Relaxed structures: C

In pure C, one C atom in 36 (site 1 of 2) was replaced by O, F or Si. All runs used one cell of 36 atoms, in which the atoms and the lattice relaxed.

O substituting for C (site 1 of 2) in C (P63/mmc), 1 in 36, spin-polarized, relaxed in rVV10:
{"group": "R3m", "cell": {"a": 7.413, "c": 20.073}, "sites": [["C", "3a", 0, 0, 0.0829], ["C", "3a", 0, 0, 0.2503], ["C", "3a", 0, 0, "5/12"], ["C", "3a", 0, 0, 0.5833], ["C", "3a", 0, 0, 0.7504], ["C", "9b", 0.1003, 0.5501, 0.5834], ["C", "9b", 0.1106, 0.2211, 0.5833], ["C", "9b", 0.1107, 0.2213, 0.2502], ["C", "9b", 0.2222, 0.1111, 0.4167], ["C", "9b", 0.2222, 0.4444, 0.7498], ["C", "9b", 0.2222, 0.4444, 0.4169], ["C", "18c", 0, 0.3333, 0.4167], ["C", "18c", 0.0003, 0.3343, 0.2501], ["O", "3a", 0, 0, 0.9153]]}

Si substituting for C (site 1 of 2) in C (P63/mmc), 1 in 36, relaxed in rVV10:
{"group": "R3m", "cell": {"a": 7.484, "c": 20.342}, "sites": [["C", "3a", 0, 0, 0.2493], ["C", "3a", 0, 0, 0.4194], ["C", "3a", 0, 0, 0.5844], ["C", "3a", 0, 0, 0.759], ["C", "3a", 0, 0, 0.9206], ["C", "9b", 0.1092, 0.5546, 0.584], ["C", "9b", 0.111, 0.222, 0.2496], ["C", "9b", 0.1111, 0.2222, 0.5842], ["C", "9b", 0.21, 0.4201, 0.7424], ["C", "9b", 0.2215, 0.1108, 0.4181], ["C", "9b", 0.2219, 0.111, 0.7586], ["C", "18c", 0.0002, 0.3338, 0.9168], ["C", "18c", 0.0053, 0.3346, 0.4189], ["Si", "3a", 0, 0, 0.0426]]}
